Crystal record: Sr3Ni2O5 (Immm)

The starting structure is that of Sr3Fe2O5 (Immm), with Fe replaced by Ni.

PBE: plane-wave DFT (Quantum ESPRESSO), gave the structure
PBE+U: plane-wave DFT (VASP; U = 6.2 eV on Ni d), at the PBE geometry
PET-OMat-S: machine-learned potential, relaxed for itself
TPSS: meta-GGA DFT (VASP), at the PBE geometry

Computing times, on virtual CPUs of a shared server
Method | k-points | One run
PBE (Quantum ESPRESSO) | 9×9×9 | 3.5 min on 16 CPUs
PBE+U (VASP) | 9×9×9 | not given
TPSS (VASP) | 9×9×9 | not given
PET-OMat-S | n/a | under 1 s on 1 CPU
One run is the wall time to compute the 10-atom cell from scratch, at fixed geometry with those k-points, plus any analysis of its bands, orbitals and charges, which differs between methods.

The density of states is a broadened average over interpolated bands, and can be 20% or more from the value at the Fermi level itself. PBE often misses the gap of magnetic compounds like this one. The spins were started parallel, and another order may lie lower.

The crystal is orthorhombic (Immm). Its primitive cell in POSCAR format:
Sr3Ni2O5
1.0
0 0 -3.5776
0 -3.8248 0
-10.1862 1.9124 1.7888
O Ni Sr
5 2 3
Direct
0.8097 0.8097 0.6193
0.1903 0.1903 0.3807
0.9046 0.4046 0.8092
0.0954 0.5954 0.1908
0 0 0
0.9044 0.9044 0.8088
0.0956 0.0956 0.1912
0.6851 0.6851 0.3702
0.3149 0.3149 0.6298
0.5 0.5 0

Formation energy (eV/atom): PBE gives −1.982
Spin moment per atom (μB): PBE gives 0.07, PBE+U gives 0.20, TPSS gives 0.08
Volume per atom (Å³): PBE gives 13.94, PET-OMat-S gives 14.23
Bulk modulus (GPa): PET-OMat-S gives 91
Density of states at E_F (states/eV per atom): PBE gives 0.46, PBE+U gives 0.22, TPSS gives 0.35

It has no band gap in PBE, and the states at the Fermi level are mainly Ni d and O p.

At 0 K, PET-OMat-S finds it unstable, with imaginary vibration at the zone centre (down to 76i cm⁻¹).